Monoclinic YInGa2Al2P6 from first principles

YInGa2Al2P6 was built from InGaAlN3 (Cm; itself made from GaN by substitution) by replacing 50% of the In by Y in an ordered pattern, then replacing N by P.

Method
VASP relaxed the cell in PBEsol, with PBE PAW potentials (Al, P, Ga_d, Y_sv, In_d), a 520 eV cutoff, Gaussian smearing of 0.02 eV. That geometry also served for the hybrid HSE06@PBE (GPAW). A copy was also relaxed with the machine-learned potential MACE-MPA-0.

Computing times, on virtual CPUs of a shared server
Method | k-points | One run
PBEsol (VASP) | 7×7×3 | not given
HSE06@PBE (GPAW) | 4×4×2 | 6.5 min on 6 CPUs
MACE-MPA-0 | n/a | under 1 s on 1 CPU
One run is the wall time to compute the 12-atom cell from scratch, at fixed geometry with those k-points, plus any analysis of its bands, orbitals and charges, which differs between methods.

The formation energy's elemental references include orthorhombic P.

Structure
The crystal is monoclinic, Cm (No. 8), with a = 14.905 Å, b = 3.975 Å, c = 9.559 Å, β = 106.7°. Its sites are P 2a (0.2681, 0, 0.401), 2a (0.9797, 0, 0.319), 2a (0.9253, 0, 0.757), 2a (0.6699, 0, 0.671), 2a (0.5907, 0, 0.076), 2a (0.3219, 0, 0.022); Al 2a (0.7871, 0, 0.553), 2a (0.1110, 0, 0.222); Ga 2a (0.3870, 0, 0.274), 2a (0.4386, 0, 0.901); Y 2a (0.0524, 0, 0.607); In 2a (0.7184, 0, 0.947).

Properties
Property | PBEsol | HSE06@PBE | MACE-MPA-0
Band gap (eV) | 1.19 | 2.00 | n/a
Formation energy (eV/atom) | −0.452 | n/a | −0.497
Volume per atom (Å³) | 22.61 | n/a | 23.14
Harmonic-mean electron mass (m_e) | 0.219 | n/a | n/a

In PBEsol the gap is nearly direct; the valence edge is mainly P p.

Stability
At 0 K, MACE-MPA-0 finds it unstable, with imaginary vibration at the zone centre (down to 27i cm⁻¹).